Relaxed structures: GaAlN2

Biaxial strain was applied to GaAlN2 in the (0001) plane. Positive strain is tensile. Indices refer to the conventional cell of the ordered crystal (R3m). On the cubic axes of the simpler crystal in which Al and Ga aren't told apart, (0001) is of the type {111}. The atoms and the rest of the lattice relaxed, so that the only stress is the imposed one.

GaAlN2 (R3m), relaxed in rev-vdW-DF2 (VASP):
{"group": "R3m", "cell": {"a": 3.152, "c": 15.441}, "sites": [["Al", "3a", 0, 0, 0.5003], ["Ga", "3a", 0, 0, 0.9998], ["N", "3a", 0, 0, 0.3777], ["N", "3a", 0, 0, 0.8722]]}

GaAlN2 (R3m), -1.6% biaxial strain in the (0001) plane, relaxed in PBEsol (Quantum ESPRESSO):
{"group": "R3m", "cell": {"a": 3.09, "c": 15.483}, "sites": [["Al", "3a", 0, 0, 0.5002], ["Ga", "3a", 0, 0, 0.0009], ["N", "3a", 0, 0, 0.127], ["N", "3a", 0, 0, 0.6219]]}

GaAlN2 (R3m), -1.6% biaxial strain in the (0001) plane, relaxed in rev-vdW-DF2 (VASP):
{"group": "R3m", "cell": {"a": 3.102, "c": 15.539}, "sites": [["Al", "3a", 0, 0, 0.5002], ["Ga", "3a", 0, 0, 0.0009], ["N", "3a", 0, 0, 0.1273], ["N", "3a", 0, 0, 0.6217]]}

GaAlN2 (R3m), -1.6% biaxial strain in the (0001) plane, relaxed in r2SCAN (VASP):
{"group": "R3m", "cell": {"a": 3.087, "c": 15.466}, "sites": [["Al", "3a", 0, 0, 0.4998], ["Ga", "3a", 0, 0, 0.9992], ["N", "3a", 0, 0, 0.3784], ["N", "3a", 0, 0, 0.8727]]}

GaAlN2 (R3m), -0.8% biaxial strain in the (0001) plane, relaxed in PBEsol (Quantum ESPRESSO):
{"group": "R3m", "cell": {"a": 3.115, "c": 15.43}, "sites": [["Al", "3a", 0, 0, 0.5001], ["Ga", "3a", 0, 0, 0.9995], ["N", "3a", 0, 0, 0.3778], ["N", "3a", 0, 0, 0.8727]]}

GaAlN2 (R3m), -0.8% biaxial strain in the (0001) plane, relaxed in rev-vdW-DF2 (VASP):
{"group": "R3m", "cell": {"a": 3.127, "c": 15.489}, "sites": [["Al", "3a", 0, 0, 0.5001], ["Ga", "3a", 0, 0, 0.9995], ["N", "3a", 0, 0, 0.378], ["N", "3a", 0, 0, 0.8724]]}

GaAlN2 (R3m), -0.8% biaxial strain in the (0001) plane, relaxed in r2SCAN (VASP):
{"group": "R3m", "cell": {"a": 3.112, "c": 15.415}, "sites": [["Al", "3a", 0, 0, 0.5], ["Ga", "3a", 0, 0, 0.0005], ["N", "3a", 0, 0, 0.1276], ["N", "3a", 0, 0, 0.6219]]}

GaAlN2 (R3m), +0.8% biaxial strain in the (0001) plane, relaxed in PBEsol (Quantum ESPRESSO):
{"group": "R3m", "cell": {"a": 3.166, "c": 15.329}, "sites": [["Al", "3a", 0, 0, 0.4995], ["Ga", "3a", 0, 0, 0.9999], ["N", "3a", 0, 0, 0.1278], ["N", "3a", 0, 0, 0.6228]]}

GaAlN2 (R3m), +0.8% biaxial strain in the (0001) plane, relaxed in rev-vdW-DF2 (VASP):
{"group": "R3m", "cell": {"a": 3.177, "c": 15.394}, "sites": [["Al", "3a", 0, 0, 0.5005], ["Ga", "3a", 0, 0, 0.0001], ["N", "3a", 0, 0, 0.3775], ["N", "3a", 0, 0, 0.8719]]}

GaAlN2 (R3m), +0.8% biaxial strain in the (0001) plane, relaxed in r2SCAN (VASP):
{"group": "R3m", "cell": {"a": 3.163, "c": 15.321}, "sites": [["Al", "3a", 0, 0, 0.5005], ["Ga", "3a", 0, 0, 0.0001], ["N", "3a", 0, 0, 0.3775], ["N", "3a", 0, 0, 0.8719]]}

GaAlN2 (R3m), +1.6% biaxial strain in the (0001) plane, relaxed in PBEsol (Quantum ESPRESSO):
{"group": "R3m", "cell": {"a": 3.191, "c": 15.279}, "sites": [["Al", "3a", 0, 0, 0.4992], ["Ga", "3a", 0, 0, 0.9996], ["N", "3a", 0, 0, 0.1281], ["N", "3a", 0, 0, 0.6231]]}

GaAlN2 (R3m), +1.6% biaxial strain in the (0001) plane, relaxed in rev-vdW-DF2 (VASP):
{"group": "R3m", "cell": {"a": 3.202, "c": 15.347}, "sites": [["Al", "3a", 0, 0, 0.4993], ["Ga", "3a", 0, 0, 0.9997], ["N", "3a", 0, 0, 0.1283], ["N", "3a", 0, 0, 0.6228]]}

GaAlN2 (R3m), +1.6% biaxial strain in the (0001) plane, relaxed in r2SCAN (VASP):
{"group": "R3m", "cell": {"a": 3.188, "c": 15.277}, "sites": [["Al", "3a", 0, 0, 0.4993], ["Ga", "3a", 0, 0, 0.9996], ["N", "3a", 0, 0, 0.1283], ["N", "3a", 0, 0, 0.6227]]}

GaAlN2 (R3m), +1.6% biaxial strain in the (0001) plane, other dimensions held, relaxed in PBEsol (Quantum ESPRESSO):
{"group": "R3m", "cell": {"a": 3.191, "c": 15.379}, "sites": [["Al", "3a", 0, 0, 0.4994], ["Ga", "3a", 0, 0, 0.9998], ["N", "3a", 0, 0, 0.1279], ["N", "3a", 0, 0, 0.6229]]}

GaAlN2 (R3m), +1.6% biaxial strain in the (0001) plane, other dimensions held, relaxed in rev-vdW-DF2 (VASP):
{"group": "R3m", "cell": {"a": 3.202, "c": 15.441}, "sites": [["Al", "3a", 0, 0, 0.4994], ["Ga", "3a", 0, 0, 0.9998], ["N", "3a", 0, 0, 0.1282], ["N", "3a", 0, 0, 0.6226]]}

GaAlN2 (R3m), +1.6% biaxial strain in the (0001) plane, other dimensions held, relaxed in r2SCAN (VASP):
{"group": "R3m", "cell": {"a": 3.188, "c": 15.367}, "sites": [["Al", "3a", 0, 0, 0.4995], ["Ga", "3a", 0, 0, 0.9998], ["N", "3a", 0, 0, 0.1282], ["N", "3a", 0, 0, 0.6226]]}
